ZnP2 (Pna21)

The starting structure is a calculated one from the Alexandria database (agm002178008).

We optimised the atoms and lattice with plane-wave HSE06 in our DFT code, keeping the symmetry. For comparison we relaxed it with r2SCAN (our DFT code) and the machine-learned potential MACE-MPA-0.

Computing times, on virtual CPUs of a shared AMD EPYC server
Method | k-points | One run
HSE06 (our DFT code) | 3×5×5 | 2.1 min on 2 CPUs
HSE06 (VASP) | 2×3×3 | not given
r2SCAN (our DFT code) | 3×5×5 | 52 s on 1 CPU
MS-PBEl (VASP) | 3×5×5 | not given
r2SCAN+D3(BJ) (our DFT code) | 3×5×5 | 35 s on 1 CPU
HISS (our DFT code) | 2×3×3 | 71 s on 1 CPU
MACE-MPA-0 | n/a | under 1 s on 1 CPU
One run is the wall time to compute the 12-atom cell from scratch, at fixed geometry with those k-points, plus any analysis of its bands, orbitals and charges, which differs between methods. Semilocal runs correct the energies, forces and stresses of HSE06 (VASP) for a coarse k-mesh, and a single run's time leaves them out.

The formation energy's elemental references include orthorhombic P.

The crystal is orthorhombic (Pna21). Its primitive cell in POSCAR format:
ZnP2
1.0
9.2989 0 0
0 5.1357 0
0 0 5.0233
P Zn
8 4
Direct
0.0035 0.2607 0.8446
0.9965 0.7393 0.3446
0.4965 0.7607 0.3446
0.5035 0.2393 0.8446
0.13 0.5686 0.6633
0.87 0.4314 0.1633
0.37 0.0686 0.1633
0.63 0.9314 0.6633
0.1486 0.9034 0.0001
0.8514 0.0966 0.5001
0.3514 0.4034 0.5001
0.6486 0.5966 0.0001

Zn has 4 P at 2.37 to 2.42 Å.

Property | Method and value
Band gap (eV) | HSE06 gives 2.22, r2SCAN gives 1.66
Formation energy (eV/atom) | HSE06 gives −0.324, r2SCAN gives −0.328, MACE-MPA-0 gives −0.264
Volume per atom (Å³) | HSE06 gives 19.99, r2SCAN gives 19.66, MACE-MPA-0 gives 20.00
Bulk modulus (GPa) | MACE-MPA-0 gives 75
Harmonic-mean electron mass (m_e) | r2SCAN gives 0.487
Shear modulus (GPa) | MACE-MPA-0 gives 32

In HSE06 the gap is indirect.

A sample of this composition has been made, with a cell that fits P43212 (quoted by Shportko et al., 2016).

At 0 K, PBEsol in the program GPAW finds no imaginary vibration at the zone centre.